Relaxed structures: MgHfSb

Films of MgHfSb with (001) faces were cut to different thicknesses. Each has the bulk's composition, and bare surfaces. Indices refer to the conventional cell of the ordered crystal (P4/nmm). The in-plane lattice was held at the bulk's, and all atoms relaxed.

MgHfSb (P4/nmm), relaxed in PBEsol (our DFT code):
{"group": "P4/nmm", "origin": 2, "cell": {"a": 4.267, "c": 7.333}, "sites": [["Hf", "2a", 0.25, 0.75, 0], ["Mg", "2c", 0.25, 0.25, 0.68], ["Sb", "2c", 0.25, 0.25, 0.2879]]}

MgHfSb (P4/nmm), relaxed in r2SCAN+SOC (our DFT code):
{"group": "P4/nmm", "origin": 2, "cell": {"a": 4.293, "c": 7.386}, "sites": [["Hf", "2a", 0.25, 0.75, 0], ["Mg", "2c", 0.25, 0.25, 0.6797], ["Sb", "2c", 0.25, 0.25, 0.2883]]}

MgHfSb (P4/nmm), relaxed in r2SCAN-L (VASP):
{"group": "P4/nmm", "origin": 2, "cell": {"a": 4.293, "c": 7.353}, "sites": [["Hf", "2a", 0.25, 0.75, 0], ["Mg", "2c", 0.25, 0.25, 0.6818], ["Sb", "2c", 0.25, 0.25, 0.2911]]}

MgHfSb (P4/nmm), relaxed in LDA (SIESTA):
{"group": "P4/nmm", "origin": 2, "cell": {"a": 4.233, "c": 7.276}, "sites": [["Hf", "2a", 0.25, 0.75, 0], ["Mg", "2c", 0.25, 0.25, 0.6816], ["Sb", "2c", 0.25, 0.25, 0.2889]]}

The (001) surface of MgHfSb (P4/nmm), 7.3 Å film, relaxed in r2SCAN (our DFT code):
6
Lattice="4.2943 0 0 0 4.2943 0 0 0 17.6942" pbc="T T F"
Sb 2.147 0 6.593
Mg 0 2.147 6.579
Hf 0 0 8.847
Hf 2.147 2.147 8.847
Mg 2.147 0 11.115
Sb 0 2.147 11.102

The (001) surface of MgHfSb (P4/nmm), 7.3 Å film, relaxed in PBEsol (our DFT code):
6
Lattice="4.267 0 0 0 4.267 0 0 0 17.6942" pbc="T T F"
Sb 2.133 0 6.619
Mg 0 2.133 6.594
Hf 0 0 8.847
Hf 2.133 2.133 8.847
Mg 2.133 0 11.1
Sb 0 2.133 11.075

The (001) surface of MgHfSb (P4/nmm), 7.3 Å film, relaxed in r2SCAN+SOC (our DFT code):
6
Lattice="4.2934 0 0 0 4.2934 0 0 0 17.6942" pbc="T T F"
Sb 2.147 0 6.596
Mg 0 2.147 6.583
Hf 0 0 8.847
Hf 2.147 2.147 8.847
Mg 2.147 0 11.111
Sb 0 2.147 11.098

The (001) surface of MgHfSb (P4/nmm), 7.3 Å film, relaxed in LDA (SIESTA):
6
Lattice="4.2335 0 0 0 4.2335 0 0 0 17.6942" pbc="T T F"
Sb 2.117 0 6.624
Mg 0 2.117 6.621
Hf 0 0 8.847
Hf 2.117 2.117 8.847
Mg 2.117 0 11.074
Sb 0 2.117 11.07

The (001) surface of MgHfSb (P4/nmm), 14.7 Å film, relaxed in r2SCAN (our DFT code):
12
Lattice="4.2943 0 0 0 4.2943 0 0 0 25.0309" pbc="T T F"
Sb 2.147 0 6.576
Mg 0 2.147 6.553
Hf 0 0 8.822
Hf 2.147 2.147 8.822
Sb 0 2.147 10.96
Mg 2.147 0 11.182
Mg 0 2.147 13.849
Sb 2.147 0 14.071
Hf 0 0 16.209
Hf 2.147 2.147 16.209
Mg 2.147 0 18.478
Sb 0 2.147 18.455

The (001) surface of MgHfSb (P4/nmm), 14.7 Å film, relaxed in PBEsol (our DFT code):
12
Lattice="4.267 0 0 0 4.267 0 0 0 25.0309" pbc="T T F"
Sb 2.133 0 6.633
Mg 0 2.133 6.6
Hf 0 0 8.853
Hf 2.133 2.133 8.853
Sb 0 2.133 10.969
Mg 2.133 0 11.189
Mg 0 2.133 13.842
Sb 2.133 0 14.062
Hf 0 0 16.178
Hf 2.133 2.133 16.178
Mg 2.133 0 18.431
Sb 0 2.133 18.398

The (001) surface of MgHfSb (P4/nmm), 14.7 Å film, relaxed in r2SCAN+SOC (our DFT code):
12
Lattice="4.2934 0 0 0 4.2934 0 0 0 25.0309" pbc="T T F"
Sb 2.147 0 6.583
Mg 0 2.147 6.56
Hf 0 0 8.825
Hf 2.147 2.147 8.825
Sb 0 2.147 10.96
Mg 2.147 0 11.182
Mg 0 2.147 13.849
Sb 2.147 0 14.071
Hf 0 0 16.206
Hf 2.147 2.147 16.206
Sb 0 2.147 18.448
Mg 2.147 0 18.471

The (001) surface of MgHfSb (P4/nmm), 14.7 Å film, relaxed in LDA (SIESTA):
12
Lattice="4.2335 0 0 0 4.2335 0 0 0 25.0309" pbc="T T F"
Mg 0 2.117 6.65
Sb 2.117 0 6.666
Hf 0 0 8.881
Hf 2.117 2.117 8.881
Sb 0 2.117 10.989
Mg 2.117 0 11.186
Mg 0 2.117 13.844
Sb 2.117 0 14.042
Hf 0 0 16.15
Hf 2.117 2.117 16.15
Mg 2.117 0 18.381
Sb 0 2.117 18.365

The (001) surface of MgHfSb (P4/nmm), 22.0 Å film, relaxed in r2SCAN (our DFT code):
18
Lattice="4.2943 0 0 0 4.2943 0 0 0 32.3676" pbc="T T F"
Mg 0 2.147 6.527
Sb 2.147 0 6.551
Hf 0 0 8.796
Hf 2.147 2.147 8.796
Sb 0 2.147 10.934
Mg 2.147 0 11.16
Mg 0 2.147 13.819
Sb 2.147 0 14.053
Hf 0 0 16.184
Hf 2.147 2.147 16.184
Sb 0 2.147 18.315
Mg 2.147 0 18.549
Mg 0 2.147 21.207
Sb 2.147 0 21.434
Hf 0 0 23.571
Hf 2.147 2.147 23.571
Mg 2.147 0 25.841
Sb 0 2.147 25.817

The (001) surface of MgHfSb (P4/nmm), 22.0 Å film, relaxed in PBEsol (our DFT code):
18
Lattice="4.267 0 0 0 4.267 0 0 0 32.3676" pbc="T T F"
Sb 2.133 0 6.638
Mg 0 2.133 6.605
Hf 0 0 8.858
Hf 2.133 2.133 8.858
Sb 0 2.133 10.974
Mg 2.133 0 11.199
Mg 0 2.133 13.843
Sb 2.133 0 14.075
Hf 0 0 16.184
Hf 2.133 2.133 16.184
Sb 0 2.133 18.293
Mg 2.133 0 18.525
Mg 0 2.133 21.169
Sb 2.133 0 21.394
Hf 0 0 23.509
Hf 2.133 2.133 23.509
Sb 0 2.133 25.73
Mg 2.133 0 25.763

The (001) surface of MgHfSb (P4/nmm), 22.0 Å film, relaxed in r2SCAN+SOC (our DFT code):
18
Lattice="4.2934 0 0 0 4.2934 0 0 0 32.3676" pbc="T T F"
Mg 0 2.147 6.538
Sb 2.147 0 6.561
Hf 0 0 8.803
Hf 2.147 2.147 8.803
Sb 0 2.147 10.938
Mg 2.147 0 11.164
Mg 0 2.147 13.823
Sb 2.147 0 14.056
Hf 0 0 16.184
Hf 2.147 2.147 16.184
Sb 0 2.147 18.312
Mg 2.147 0 18.545
Mg 0 2.147 21.204
Sb 2.147 0 21.43
Hf 0 0 23.564
Hf 2.147 2.147 23.564
Mg 2.147 0 25.83
Sb 0 2.147 25.806

The (001) surface of MgHfSb (P4/nmm), 22.0 Å film, relaxed in LDA (SIESTA):
18
Lattice="4.2335 0 0 0 4.2335 0 0 0 32.3676" pbc="T T F"
Sb 2.117 0 6.698
Mg 0 2.117 6.682
Hf 0 0 8.913
Hf 2.117 2.117 8.913
Sb 0 2.117 11.02
Mg 2.117 0 11.223
Mg 0 2.117 13.872
Sb 2.117 0 14.082
Hf 0 0 16.184
Hf 2.117 2.117 16.184
Sb 0 2.117 18.285
Mg 2.117 0 18.496
Mg 0 2.117 21.145
Sb 2.117 0 21.347
Hf 0 0 23.455
Hf 2.117 2.117 23.455
Mg 2.117 0 25.686
Sb 0 2.117 25.67
